Relaxed structures: MgCdZnS3

A uniaxial stress strained MgCdZnS3 along [11-20]. Positive strain is tensile. Indices refer to the conventional cell of the ordered crystal (R3m). The atoms and the rest of the lattice relaxed, so that the only stress is the imposed one.

MgCdZnS3 (R3m), -2% uniaxial strain along [11-20], relaxed in r2SCAN:
{"group": "Cm", "cell": {"a": 6.959, "b": 3.905, "c": 10.126, "beta": 103.06}, "sites": [["Cd", "2a", 0.2758, 0.5, 0.3248], ["Mg", "2a", 0.0581, 0.5, 0.6758], ["S", "2a", 0.1901, 0.5, 0.0679], ["S", "2a", 0.4146, 0.5, 0.7586], ["S", "2a", 0.4812, 0, 0.4282], ["Zn", "2a", 0.4968, 0.5, 0.9949]]}

MgCdZnS3 (R3m), -2% uniaxial strain along [11-20], relaxed in PBEsol:
{"group": "Cm", "cell": {"a": 6.921, "b": 3.883, "c": 10.067, "beta": 103.08}, "sites": [["Cd", "2a", 0.2758, 0.5, 0.3243], ["Mg", "2a", 0.0576, 0.5, 0.6753], ["S", "2a", 0.1905, 0.5, 0.0682], ["S", "2a", 0.4146, 0.5, 0.7597], ["S", "2a", 0.4809, 0, 0.4264], ["Zn", "2a", 0.4973, 0.5, 0.9961]]}

MgCdZnS3 (R3m), -1% uniaxial strain along [11-20], relaxed in r2SCAN:
{"group": "Cm", "cell": {"a": 6.931, "b": 3.945, "c": 10.107, "beta": 103.12}, "sites": [["Cd", "2a", 0.2755, 0.5, 0.3253], ["Mg", "2a", 0.0585, 0.5, 0.6761], ["S", "2a", 0.1896, 0.5, 0.0676], ["S", "2a", 0.4169, 0.5, 0.7581], ["S", "2a", 0.4786, 0, 0.4278], ["Zn", "2a", 0.4976, 0.5, 0.9951]]}

MgCdZnS3 (R3m), -1% uniaxial strain along [11-20], relaxed in PBEsol:
{"group": "Cm", "cell": {"a": 6.892, "b": 3.922, "c": 10.046, "beta": 103.13}, "sites": [["Cd", "2a", 0.2755, 0.5, 0.3248], ["Mg", "2a", 0.0581, 0.5, 0.6757], ["S", "2a", 0.1898, 0.5, 0.0679], ["S", "2a", 0.417, 0.5, 0.7593], ["S", "2a", 0.4781, 0, 0.4261], ["Zn", "2a", 0.4981, 0.5, 0.9963]]}

MgCdZnS3 (R3m), +1% uniaxial strain along [11-20], relaxed in r2SCAN:
{"group": "Cm", "cell": {"a": 6.871, "b": 4.024, "c": 10.067, "beta": 103.25}, "sites": [["Cd", "2a", 0.2749, 0.5, 0.3263], ["Mg", "2a", 0.0593, 0.5, 0.6768], ["S", "2a", 0.1887, 0.5, 0.0671], ["S", "2a", 0.4217, 0.5, 0.7573], ["S", "2a", 0.4729, 0, 0.4272], ["Zn", "2a", 0.4992, 0.5, 0.9954]]}

MgCdZnS3 (R3m), +1% uniaxial strain along [11-20], relaxed in PBEsol:
{"group": "Cm", "cell": {"a": 6.832, "b": 4.001, "c": 10.005, "beta": 103.25}, "sites": [["Cd", "2a", 0.2254, 0, 0.6742], ["Mg", "2a", 0.4407, 0, 0.3236], ["S", "2a", 0.0277, 0.5, 0.5746], ["S", "2a", 0.0777, 0, 0.2416], ["S", "2a", 0.3114, 0, 0.9326], ["Zn", "2a", 0.0004, 0, 0.0034]]}

MgCdZnS3 (R3m), +2% uniaxial strain along [11-20], relaxed in r2SCAN:
{"group": "Cm", "cell": {"a": 6.84, "b": 4.064, "c": 10.046, "beta": 103.32}, "sites": [["Cd", "2a", 0.2744, 0.5, 0.3268], ["Mg", "2a", 0.0598, 0.5, 0.6771], ["S", "2a", 0.1883, 0.5, 0.0668], ["S", "2a", 0.4243, 0.5, 0.7568], ["S", "2a", 0.4699, 0, 0.4268], ["Zn", "2a", 0.4999, 0.5, 0.9955]]}

MgCdZnS3 (R3m), +2% uniaxial strain along [11-20], relaxed in PBEsol:
{"group": "Cm", "cell": {"a": 6.801, "b": 4.041, "c": 9.983, "beta": 103.31}, "sites": [["Cd", "2a", 0.2259, 0, 0.6736], ["Mg", "2a", 0.44, 0, 0.3232], ["S", "2a", 0.0309, 0.5, 0.5749], ["S", "2a", 0.0749, 0, 0.2421], ["S", "2a", 0.3119, 0, 0.9329], ["Zn", "2a", 0.4997, 0.5, 0.0032]]}

MgCdZnS3 (R3m), +2% uniaxial strain along [11-20], other dimensions held, relaxed in r2SCAN:
{"group": "Cm", "cell": {"a": 6.902, "b": 4.064, "c": 10.087, "beta": 103.18}, "sites": [["Cd", "2a", 0.2248, 0, 0.673], ["Mg", "2a", 0.4403, 0, 0.3229], ["S", "2a", 0.0283, 0.5, 0.5733], ["S", "2a", 0.0774, 0, 0.2431], ["S", "2a", 0.3117, 0, 0.933], ["Zn", "2a", 0.0008, 0, 0.0046]]}

MgCdZnS3 (R3m), +2% uniaxial strain along [11-20], other dimensions held, relaxed in PBEsol:
{"group": "Cm", "cell": {"a": 6.862, "b": 4.041, "c": 10.026, "beta": 103.19}, "sites": [["Cd", "2a", 0.2252, 0, 0.6735], ["Mg", "2a", 0.4402, 0, 0.3233], ["S", "2a", 0.0291, 0.5, 0.5751], ["S", "2a", 0.0768, 0, 0.242], ["S", "2a", 0.3117, 0, 0.9327], ["Zn", "2a", 0.0004, 0, 0.0034]]}
